Relaxed structures: MgIn2O4

In MgIn2O4, a fraction x of the Mg atoms was replaced by Zn. Every composition used one cell of 14 atoms with 2 of these sites, and the atoms and the lattice relaxed.

MgIn2O4 (Fd-3m), relaxed in LDA (our DFT code):
{"group": "Fd-3m", "origin": 2, "cell": {"a": 8.857}, "sites": [["In", "16c", 0, 0, 0], ["Mg", "8b", 0.125, 0.125, 0.625], ["O", "32e", 0.0059, 0.0059, 0.2441]]}

MgIn2O4 (Fd-3m), relaxed in AM05 (SIESTA):
{"group": "Fd-3m", "origin": 2, "cell": {"a": 9.035}, "sites": [["In", "16c", 0, 0, 0], ["Mg", "8b", 0.125, 0.125, 0.625], ["O", "32e", 0.0064, 0.0064, 0.2436]]}

MgZnIn4O8 (F-43m), relaxed in LDA (our DFT code):
{"group": "F-43m", "cell": {"a": 8.841}, "sites": [["In", "16e", 0.1253, 0.1253, 0.3747], ["Mg", "4a", 0, 0, 0], ["O", "16e", 0.1197, 0.1197, 0.6197], ["O", "16e", 0.1309, 0.1309, 0.1309], ["Zn", "4d", 0.25, 0.25, 0.75]]}

MgZnIn4O8 (F-43m), relaxed in r2SCAN+D4 (our DFT code):
{"group": "F-43m", "cell": {"a": 8.913}, "sites": [["In", "16e", 0.1253, 0.1253, 0.3747], ["Mg", "4a", 0, 0, 0], ["O", "16e", 0.1192, 0.1192, 0.6192], ["O", "16e", 0.131, 0.131, 0.131], ["Zn", "4d", 0.25, 0.25, 0.75]]}

MgZnIn4O8 (F-43m), relaxed in AM05 (SIESTA):
{"group": "F-43m", "cell": {"a": 9.011}, "sites": [["In", "16e", 0.1253, 0.1253, 0.3747], ["Mg", "4a", 0, 0, 0], ["O", "16e", 0.1194, 0.1194, 0.6194], ["O", "16e", 0.1314, 0.1314, 0.1314], ["Zn", "4d", 0.25, 0.25, 0.75]]}

ZnIn2O4 (Fd-3m), relaxed in r2SCAN (our DFT code):
{"group": "Fd-3m", "origin": 2, "cell": {"a": 8.925}, "sites": [["In", "16c", 0, 0, 0], ["O", "32e", 0.006, 0.006, 0.244], ["Zn", "8b", 0.125, 0.125, 0.625]]}

ZnIn2O4 (Fd-3m), relaxed in LDA (our DFT code):
{"group": "Fd-3m", "origin": 2, "cell": {"a": 8.825}, "sites": [["In", "16c", 0, 0, 0], ["O", "32e", 0.0053, 0.0053, 0.2447], ["Zn", "8b", 0.125, 0.125, 0.625]]}

ZnIn2O4 (Fd-3m), relaxed in r2SCAN+D4 (our DFT code):
{"group": "Fd-3m", "origin": 2, "cell": {"a": 8.903}, "sites": [["In", "16c", 0, 0, 0], ["O", "32e", 0.0059, 0.0059, 0.2441], ["Zn", "8b", 0.125, 0.125, 0.625]]}

ZnIn2O4 (Fd-3m), relaxed in AM05 (SIESTA):
{"group": "Fd-3m", "origin": 2, "cell": {"a": 8.987}, "sites": [["In", "16c", 0, 0, 0], ["O", "32e", 0.0055, 0.0055, 0.2445], ["Zn", "8b", 0.125, 0.125, 0.625]]}
